Relaxed structures: Ta4Pt

In Ta4Pt, a fraction x of the Pt atoms was replaced by Pd. Every composition used one cell of 10 atoms with 2 of these sites, and the atoms and the lattice relaxed.

Ta4Pt (P-1), relaxed in r2SCAN (our DFT code):
{"group": "P-1", "cell": {"a": 3.424, "b": 5.317, "c": 5.319, "alpha": 84.08, "beta": 71.29, "gamma": 71.28}, "sites": [["Pt", "1a", 0, 0, 0], ["Ta", "2i", 0.1978, 0.2005, 0.404], ["Ta", "2i", 0.3984, 0.4039, 0.7997]]}

Ta4Pt (P-1), relaxed in PBEsol (our DFT code):
{"group": "P-1", "cell": {"a": 3.405, "b": 5.284, "c": 5.285, "alpha": 84.1, "beta": 71.28, "gamma": 71.29}, "sites": [["Pt", "1a", 0, 0, 0], ["Ta", "2i", 0.1975, 0.2002, 0.4046], ["Ta", "2i", 0.398, 0.4045, 0.7999]]}

Ta4Pt (P-1), relaxed in SOGGA (VASP):
{"group": "P-1", "cell": {"a": 3.4, "b": 5.273, "c": 5.274, "alpha": 84.09, "beta": 71.27, "gamma": 71.28}, "sites": [["Pt", "1a", 0, 0, 0], ["Ta", "2i", 0.1979, 0.2, 0.4041], ["Ta", "2i", 0.398, 0.404, 0.8001]]}

Ta4Pt (P-1), relaxed in HSE06 (our DFT code):
{"group": "P-1", "cell": {"a": 3.427, "b": 5.318, "c": 5.318, "alpha": 84.05, "beta": 71.26, "gamma": 71.21}, "sites": [["Pt", "1a", 0, 0, 0], ["Ta", "2i", 0.1978, 0.2009, 0.4039], ["Ta", "2i", 0.3986, 0.4039, 0.7992]]}

Ta8PdPt (P-1), relaxed in PBEsol (our DFT code):
{"group": "P-1", "cell": {"a": 5.299, "b": 5.3, "c": 6.777, "alpha": 71.3, "beta": 71.25, "gamma": 84.06}, "sites": [["Pd", "1a", 0, 0, 0], ["Pt", "1b", 0, 0, 0.5], ["Ta", "2i", 0.2015, 0.404, 0.5987], ["Ta", "2i", 0.2019, 0.4037, 0.0987], ["Ta", "2i", 0.4033, 0.7984, 0.1996], ["Ta", "2i", 0.4042, 0.7988, 0.6991]]}

Ta8PdPt (P-1), relaxed in SOGGA (VASP):
{"group": "P-1", "cell": {"a": 5.287, "b": 5.29, "c": 6.767, "alpha": 71.29, "beta": 71.26, "gamma": 84.06}, "sites": [["Pd", "1a", 0, 0, 0], ["Pt", "1b", 0, 0, 0.5], ["Ta", "2i", 0.2012, 0.4036, 0.5989], ["Ta", "2i", 0.2016, 0.4032, 0.0989], ["Ta", "2i", 0.4028, 0.7987, 0.1997], ["Ta", "2i", 0.4037, 0.7991, 0.6991]]}

Ta8PdPt (P-1), relaxed in HSE06 (our DFT code):
{"group": "P-1", "cell": {"a": 5.33, "b": 5.34, "c": 6.815, "alpha": 71.27, "beta": 71.36, "gamma": 84.08}, "sites": [["Pd", "1a", 0, 0, 0], ["Pt", "1b", 0, 0, 0.5], ["Ta", "2i", 0.2021, 0.4038, 0.5986], ["Ta", "2i", 0.2028, 0.403, 0.0984], ["Ta", "2i", 0.4024, 0.7978, 0.2], ["Ta", "2i", 0.4039, 0.7982, 0.699]]}

Ta4Pd (P-1), relaxed in r2SCAN (our DFT code):
{"group": "P-1", "cell": {"a": 3.384, "b": 5.345, "c": 5.351, "alpha": 84.3, "beta": 71.62, "gamma": 71.57}, "sites": [["Pd", "1a", 0, 0, 0], ["Ta", "2i", 0.1971, 0.4025, 0.2033], ["Ta", "2i", 0.4006, 0.7963, 0.4027]]}

Ta4Pd (P-1), relaxed in PBEsol (our DFT code):
{"group": "P-1", "cell": {"a": 3.371, "b": 5.308, "c": 5.311, "alpha": 84.21, "beta": 71.53, "gamma": 71.52}, "sites": [["Pd", "1a", 0, 0, 0], ["Ta", "2i", 0.1969, 0.2033, 0.4032], ["Ta", "2i", 0.3999, 0.403, 0.7971]]}

Ta4Pd (P-1), relaxed in SOGGA (VASP):
{"group": "P-1", "cell": {"a": 3.364, "b": 5.299, "c": 5.302, "alpha": 84.26, "beta": 71.54, "gamma": 71.49}, "sites": [["Pd", "1a", 0, 0, 0], ["Ta", "2i", 0.1975, 0.4024, 0.2026], ["Ta", "2i", 0.4003, 0.797, 0.4027]]}

Ta4Pd (P-1), relaxed in HSE06 (our DFT code):
{"group": "P-1", "cell": {"a": 3.382, "b": 5.346, "c": 5.358, "alpha": 84.31, "beta": 71.67, "gamma": 71.68}, "sites": [["Pd", "1a", 0, 0, 0], ["Ta", "2i", 0.1966, 0.4024, 0.2041], ["Ta", "2i", 0.4012, 0.7954, 0.4028]]}
